Relaxed structures: In6GaBN8

In In6GaBN8, every Ga atom was replaced by Al or Sc. Each began in the structure of In6GaBN8, and the atoms and the lattice relaxed within its symmetry.

In6GaBN8 (P-42m), relaxed in PBEsol (VASP):
{"group": "P-42m", "cell": {"a": 4.744, "c": 9.503}, "sites": [["B", "1a", 0, 0, 0], ["Ga", "1c", 0, 0, 0.5], ["In", "1b", 0.5, 0.5, 0.5], ["In", "1d", 0.5, 0.5, 0], ["In", "4m", 0, 0.5, 0.2354], ["N", "4n", 0.2017, 0.2017, 0.9035], ["N", "4n", 0.2362, 0.2362, 0.3762]]}
